Relaxed structures: LaOs4Sb12

Hydrostatic pressure was applied to LaOs4Sb12. The atoms and the lattice relaxed at each pressure.

LaOs4Sb12 (Im-3), relaxed in r2SCAN:
{"group": "Im-3", "cell": {"a": 9.367}, "sites": [["La", "2a", 0, 0, 0], ["Os", "8c", 0.25, 0.25, 0.25], ["Sb", "24g", 0, 0.3404, 0.1571]]}

LaOs4Sb12 (Im-3), relaxed in r2SCAN+SOC:
{"group": "Im-3", "cell": {"a": 9.373}, "sites": [["La", "2a", 0, 0, 0], ["Os", "8c", 0.25, 0.25, 0.25], ["Sb", "24g", 0, 0.3398, 0.1566]]}

LaOs4Sb12 (Im-3), at 2 GPa, relaxed in r2SCAN:
{"group": "Im-3", "cell": {"a": 9.312}, "sites": [["La", "2a", 0, 0, 0], ["Os", "8c", 0.25, 0.25, 0.25], ["Sb", "24g", 0, 0.3409, 0.1569]]}

LaOs4Sb12 (Im-3), at 2 GPa, relaxed in PBE:
{"group": "Im-3", "cell": {"a": 9.367}, "sites": [["La", "2a", 0, 0, 0], ["Os", "8c", 0.25, 0.25, 0.25], ["Sb", "24g", 0, 0.3403, 0.157]]}

LaOs4Sb12 (Im-3), at 4 GPa, relaxed in r2SCAN:
{"group": "Im-3", "cell": {"a": 9.262}, "sites": [["La", "2a", 0, 0, 0], ["Os", "8c", 0.25, 0.25, 0.25], ["Sb", "24g", 0, 0.3414, 0.1567]]}

LaOs4Sb12 (Im-3), at 4 GPa, relaxed in PBE:
{"group": "Im-3", "cell": {"a": 9.312}, "sites": [["La", "2a", 0, 0, 0], ["Os", "8c", 0.25, 0.25, 0.25], ["Sb", "24g", 0, 0.3409, 0.1568]]}

LaOs4Sb12 (Im-3), at 6 GPa, relaxed in r2SCAN:
{"group": "Im-3", "cell": {"a": 9.216}, "sites": [["La", "2a", 0, 0, 0], ["Os", "8c", 0.25, 0.25, 0.25], ["Sb", "24g", 0, 0.3419, 0.1565]]}

LaOs4Sb12 (Im-3), at 6 GPa, relaxed in PBE:
{"group": "Im-3", "cell": {"a": 9.262}, "sites": [["La", "2a", 0, 0, 0], ["Os", "8c", 0.25, 0.25, 0.25], ["Sb", "24g", 0, 0.3413, 0.1566]]}

LaOs4Sb12 (Im-3), at 8 GPa, relaxed in r2SCAN:
{"group": "Im-3", "cell": {"a": 9.173}, "sites": [["La", "2a", 0, 0, 0], ["Os", "8c", 0.25, 0.25, 0.25], ["Sb", "24g", 0, 0.3422, 0.1564]]}

LaOs4Sb12 (Im-3), at 8 GPa, relaxed in PBE:
{"group": "Im-3", "cell": {"a": 9.215}, "sites": [["La", "2a", 0, 0, 0], ["Os", "8c", 0.25, 0.25, 0.25], ["Sb", "24g", 0, 0.3417, 0.1565]]}

LaOs4Sb12 (Im-3), at 8 GPa, relaxed in r2SCAN+SOC:
{"group": "Im-3", "cell": {"a": 9.177}, "sites": [["La", "2a", 0, 0, 0], ["Os", "8c", 0.25, 0.25, 0.25], ["Sb", "24g", 0, 0.3416, 0.1561]]}
